Relaxed structures: Ca2AgSi

In Ca2AgSi, every Ag atom was replaced by Cu, Cd or Au. Each began in the structure of Ca2AgSi, and the atoms and the lattice relaxed within its symmetry.

Ca2AgSi (Fm-3m), relaxed in vdW-DF-cx (VASP):
{"group": "Fm-3m", "cell": {"a": 7.168}, "sites": [["Ag", "4a", 0, 0, 0], ["Ca", "8c", 0.25, 0.25, 0.25], ["Si", "4b", 0, 0, 0.5]]}

Ca2AgSi (Fm-3m), relaxed in r2SCAN+SOC (our DFT code):
{"group": "Fm-3m", "cell": {"a": 7.234}, "sites": [["Ag", "4a", 0, 0, 0], ["Ca", "8c", 0.25, 0.25, 0.25], ["Si", "4b", 0, 0, 0.5]]}

Ca2AgSi (Fm-3m), relaxed in TM (VASP):
{"group": "Fm-3m", "cell": {"a": 7.175}, "sites": [["Ag", "4a", 0, 0, 0], ["Ca", "8c", 0.25, 0.25, 0.25], ["Si", "4b", 0, 0, 0.5]]}

Ca2AgSi (Fm-3m), relaxed in HSE06 (our DFT code):
{"group": "Fm-3m", "cell": {"a": 7.272}, "sites": [["Ag", "4a", 0, 0, 0], ["Ca", "8c", 0.25, 0.25, 0.25], ["Si", "4b", 0, 0, 0.5]]}

Ca2CuSi (Fm-3m), unstable to distortion according to a learned potential, relaxed in PBEsol (our DFT code):
{"group": "Fm-3m", "cell": {"a": 7.013}, "sites": [["Ca", "8c", 0.25, 0.25, 0.25], ["Cu", "4a", 0, 0, 0], ["Si", "4b", 0, 0, 0.5]]}

Ca2CuSi (Fm-3m), unstable to distortion according to a learned potential, relaxed in vdW-DF-cx (VASP):
{"group": "Fm-3m", "cell": {"a": 7.035}, "sites": [["Ca", "8c", 0.25, 0.25, 0.25], ["Cu", "4a", 0, 0, 0], ["Si", "4b", 0, 0, 0.5]]}

Ca2CuSi (Fm-3m), unstable to distortion according to a learned potential, relaxed in r2SCAN+SOC (our DFT code):
{"group": "Fm-3m", "cell": {"a": 7.095}, "sites": [["Ca", "8c", 0.25, 0.25, 0.25], ["Cu", "4a", 0, 0, 0], ["Si", "4b", 0, 0, 0.5]]}

Ca2CuSi (Fm-3m), unstable to distortion according to a learned potential, relaxed in TM (VASP):
{"group": "Fm-3m", "cell": {"a": 7.029}, "sites": [["Ca", "8c", 0.25, 0.25, 0.25], ["Cu", "4a", 0, 0, 0], ["Si", "4b", 0, 0, 0.5]]}

Ca2CuSi (Fm-3m), unstable to distortion according to a learned potential, relaxed in HSE06 (our DFT code):
{"group": "Fm-3m", "cell": {"a": 7.14}, "sites": [["Ca", "8c", 0.25, 0.25, 0.25], ["Cu", "4a", 0, 0, 0], ["Si", "4b", 0, 0, 0.5]]}

Ca2CdSi (Fm-3m), relaxed in vdW-DF-cx (VASP):
{"group": "Fm-3m", "cell": {"a": 7.29}, "sites": [["Ca", "8c", 0.25, 0.25, 0.25], ["Cd", "4a", 0, 0, 0], ["Si", "4b", 0, 0, 0.5]]}

Ca2CdSi (Fm-3m), relaxed in r2SCAN+SOC (our DFT code):
{"group": "Fm-3m", "cell": {"a": 7.359}, "sites": [["Ca", "8c", 0.25, 0.25, 0.25], ["Cd", "4a", 0, 0, 0], ["Si", "4b", 0, 0, 0.5]]}

Ca2CdSi (Fm-3m), relaxed in TM (VASP):
{"group": "Fm-3m", "cell": {"a": 7.295}, "sites": [["Ca", "8c", 0.25, 0.25, 0.25], ["Cd", "4a", 0, 0, 0], ["Si", "4b", 0, 0, 0.5]]}

Ca2CdSi (Fm-3m), relaxed in HSE06 (our DFT code):
{"group": "Fm-3m", "cell": {"a": 7.406}, "sites": [["Ca", "8c", 0.25, 0.25, 0.25], ["Cd", "4a", 0, 0, 0], ["Si", "4b", 0, 0, 0.5]]}

Ca2AuSi (Fm-3m), unstable to distortion according to a learned potential, relaxed in PBEsol (our DFT code):
{"group": "Fm-3m", "cell": {"a": 7.112}, "sites": [["Au", "4a", 0, 0, 0], ["Ca", "8c", 0.25, 0.25, 0.25], ["Si", "4b", 0, 0, 0.5]]}

Ca2AuSi (Fm-3m), unstable to distortion according to a learned potential, relaxed in vdW-DF-cx (VASP):
{"group": "Fm-3m", "cell": {"a": 7.127}, "sites": [["Au", "4a", 0, 0, 0], ["Ca", "8c", 0.25, 0.25, 0.25], ["Si", "4b", 0, 0, 0.5]]}

Ca2AuSi (Fm-3m), unstable to distortion according to a learned potential, relaxed in r2SCAN+SOC (our DFT code):
{"group": "Fm-3m", "cell": {"a": 7.184}, "sites": [["Au", "4a", 0, 0, 0], ["Ca", "8c", 0.25, 0.25, 0.25], ["Si", "4b", 0, 0, 0.5]]}

Ca2AuSi (Fm-3m), unstable to distortion according to a learned potential, relaxed in TM (VASP):
{"group": "Fm-3m", "cell": {"a": 7.14}, "sites": [["Au", "4a", 0, 0, 0], ["Ca", "8c", 0.25, 0.25, 0.25], ["Si", "4b", 0, 0, 0.5]]}

Ca2AuSi (Fm-3m), unstable to distortion according to a learned potential, relaxed in HSE06 (our DFT code):
{"group": "Fm-3m", "cell": {"a": 7.224}, "sites": [["Au", "4a", 0, 0, 0], ["Ca", "8c", 0.25, 0.25, 0.25], ["Si", "4b", 0, 0, 0.5]]}

Ca2CuSi (Fm-3m), held on the lattice of Ca2AgSi, relaxed in r2SCAN (our DFT code):
{"group": "Fm-3m", "cell": {"a": 7.235}, "sites": [["Ca", "8c", 0.25, 0.25, 0.25], ["Cu", "4a", 0, 0, 0], ["Si", "4b", 0, 0, 0.5]]}

Ca2CuSi (Fm-3m), held on the lattice of Ca2AgSi, relaxed in PBEsol (our DFT code):
{"group": "Fm-3m", "cell": {"a": 7.154}, "sites": [["Ca", "8c", 0.25, 0.25, 0.25], ["Cu", "4a", 0, 0, 0], ["Si", "4b", 0, 0, 0.5]]}

Ca2CuSi (Fm-3m), held on the lattice of Ca2AgSi, relaxed in vdW-DF-cx (VASP):
{"group": "Fm-3m", "cell": {"a": 7.168}, "sites": [["Ca", "8c", 0.25, 0.25, 0.25], ["Cu", "4a", 0, 0, 0], ["Si", "4b", 0, 0, 0.5]]}

Ca2CuSi (Fm-3m), held on the lattice of Ca2AgSi, relaxed in r2SCAN+SOC (our DFT code):
{"group": "Fm-3m", "cell": {"a": 7.234}, "sites": [["Ca", "8c", 0.25, 0.25, 0.25], ["Cu", "4a", 0, 0, 0], ["Si", "4b", 0, 0, 0.5]]}

Ca2CuSi (Fm-3m), held on the lattice of Ca2AgSi, relaxed in TM (VASP):
{"group": "Fm-3m", "cell": {"a": 7.175}, "sites": [["Ca", "8c", 0.25, 0.25, 0.25], ["Cu", "4a", 0, 0, 0], ["Si", "4b", 0, 0, 0.5]]}

Ca2CuSi (Fm-3m), held on the lattice of Ca2AgSi, relaxed in HSE06 (our DFT code):
{"group": "Fm-3m", "cell": {"a": 7.272}, "sites": [["Ca", "8c", 0.25, 0.25, 0.25], ["Cu", "4a", 0, 0, 0], ["Si", "4b", 0, 0, 0.5]]}
